Relaxed structures: CrNbF6

Biaxial strain was applied to CrNbF6 in the (001) plane. Positive strain is tensile. The atoms and the rest of the lattice relaxed, so that the only stress is the imposed one.

CrNbF6 (I4/mmm), spin-polarized, unstable to distortion according to a learned potential, relaxed in r2SCAN (VASP):
{"group": "I4/mmm", "cell": {"a": 5.653, "c": 8.549}, "sites": [["Cr", "2b", 0, 0, 0.5], ["F", "4e", 0, 0, 0.2239], ["F", "8h", 0.2472, 0.2472, 0.5], ["Nb", "2a", 0, 0, 0]]}

CrNbF6 (I4/mmm), spin-polarized, unstable to distortion according to a learned potential, relaxed in PBE (VASP):
{"group": "I4/mmm", "cell": {"a": 5.676, "c": 8.784}, "sites": [["Cr", "2b", 0, 0, 0.5], ["F", "4e", 0, 0, 0.2185], ["F", "8h", 0.2463, 0.2463, 0.5], ["Nb", "2a", 0, 0, 0]]}

CrNbF6 (I4/mmm), spin-polarized, unstable to distortion according to a learned potential, relaxed in PBE+U (SIESTA):
{"group": "I4/mmm", "cell": {"a": 5.746, "c": 8.707}, "sites": [["Cr", "2b", 0, 0, 0.5], ["F", "4e", 0, 0, 0.2212], ["F", "8h", 0.2496, 0.2496, 0.5], ["Nb", "2a", 0, 0, 0]]}

CrNbF6 (I4/mmm), +1.5% biaxial strain in the (001) plane, spin-polarized, relaxed in r2SCAN (VASP):
{"group": "I4/mmm", "cell": {"a": 5.738, "c": 8.497}, "sites": [["Cr", "2b", 0, 0, 0.5], ["F", "4e", 0, 0, 0.225], ["F", "8h", 0.2483, 0.2483, 0.5], ["Nb", "2a", 0, 0, 0]]}

CrNbF6 (I4/mmm), +1.5% biaxial strain in the (001) plane, spin-polarized, relaxed in PBE (VASP):
{"group": "I4/mmm", "cell": {"a": 5.761, "c": 8.72}, "sites": [["Cr", "2b", 0, 0, 0.5], ["F", "4e", 0, 0, 0.2199], ["F", "8h", 0.2474, 0.2474, 0.5], ["Nb", "2a", 0, 0, 0]]}

CrNbF6 (I4/mmm), +1.5% biaxial strain in the (001) plane, spin-polarized, relaxed in PBE+U (SIESTA):
{"group": "I4/mmm", "cell": {"a": 5.832, "c": 8.644}, "sites": [["Cr", "2b", 0, 0, 0.5], ["F", "4e", 0, 0, 0.2228], ["F", "8h", 0.2491, 0.2491, 0], ["Nb", "2a", 0, 0, 0]]}

CrNbF6 (I4/mmm), +3% biaxial strain in the (001) plane, spin-polarized, relaxed in r2SCAN (VASP):
{"group": "I4/mmm", "cell": {"a": 5.823, "c": 8.446}, "sites": [["Cr", "2b", 0, 0, 0.5], ["F", "4e", 0, 0, 0.2263], ["F", "8h", 0.2497, 0.2497, 0.5], ["Nb", "2a", 0, 0, 0]]}

CrNbF6 (I4/mmm), +3% biaxial strain in the (001) plane, spin-polarized, relaxed in PBE (VASP):
{"group": "I4/mmm", "cell": {"a": 5.847, "c": 8.653}, "sites": [["Cr", "2b", 0, 0, 0.5], ["F", "4e", 0, 0, 0.2215], ["F", "8h", 0.2488, 0.2488, 0.5], ["Nb", "2a", 0, 0, 0]]}

CrNbF6 (I4/mmm), +3% biaxial strain in the (001) plane, spin-polarized, relaxed in PBE+U (SIESTA):
{"group": "I4/mmm", "cell": {"a": 5.918, "c": 8.594}, "sites": [["Cr", "2b", 0, 0, 0.5], ["F", "4e", 0, 0, 0.2241], ["F", "8h", 0.2474, 0.2474, 0], ["Nb", "2a", 0, 0, 0]]}

CrNbF6 (I4/mmm), +4.5% biaxial strain in the (001) plane, spin-polarized, relaxed in r2SCAN (VASP):
{"group": "I4/mmm", "cell": {"a": 5.908, "c": 8.39}, "sites": [["Cr", "2b", 0, 0, 0.5], ["F", "4e", 0, 0, 0.2278], ["F", "8h", 0.2486, 0.2486, 0], ["Nb", "2a", 0, 0, 0]]}

CrNbF6 (I4/mmm), +4.5% biaxial strain in the (001) plane, spin-polarized, relaxed in PBE (VASP):
{"group": "I4/mmm", "cell": {"a": 5.932, "c": 8.56}, "sites": [["Cr", "2b", 0, 0, 0.5], ["F", "4e", 0, 0, 0.2242], ["F", "8h", 0.2469, 0.2469, 0], ["Nb", "2a", 0, 0, 0]]}

CrNbF6 (I4/mmm), +4.5% biaxial strain in the (001) plane, spin-polarized, relaxed in PBE+U (SIESTA):
{"group": "I4/mmm", "cell": {"a": 6.004, "c": 8.526}, "sites": [["Cr", "2b", 0, 0, 0.5], ["F", "4e", 0, 0, 0.2261], ["F", "8h", 0.2455, 0.2455, 0], ["Nb", "2a", 0, 0, 0]]}

CrNbF6 (I4/mmm), +4.5% biaxial strain in the (001) plane, other dimensions held, spin-polarized, relaxed in r2SCAN (VASP):
{"group": "I4/mmm", "cell": {"a": 5.908, "c": 8.549}, "sites": [["Cr", "2b", 0, 0, 0.5], ["F", "4e", 0, 0, 0.2237], ["F", "8h", 0.2492, 0.2492, 0], ["Nb", "2a", 0, 0, 0]]}

CrNbF6 (I4/mmm), +4.5% biaxial strain in the (001) plane, other dimensions held, spin-polarized, relaxed in PBE (VASP):
{"group": "I4/mmm", "cell": {"a": 5.932, "c": 8.784}, "sites": [["Cr", "2b", 0, 0, 0.5], ["F", "4e", 0, 0, 0.2181], ["F", "8h", 0.2493, 0.2493, 0], ["Nb", "2a", 0, 0, 0]]}

CrNbF6 (I4/mmm), +4.5% biaxial strain in the (001) plane, other dimensions held, spin-polarized, relaxed in PBE+U (SIESTA):
{"group": "I4/mmm", "cell": {"a": 6.004, "c": 8.708}, "sites": [["Cr", "2b", 0, 0, 0.5], ["F", "4e", 0, 0, 0.2214], ["F", "8h", 0.2463, 0.2463, 0], ["Nb", "2a", 0, 0, 0]]}
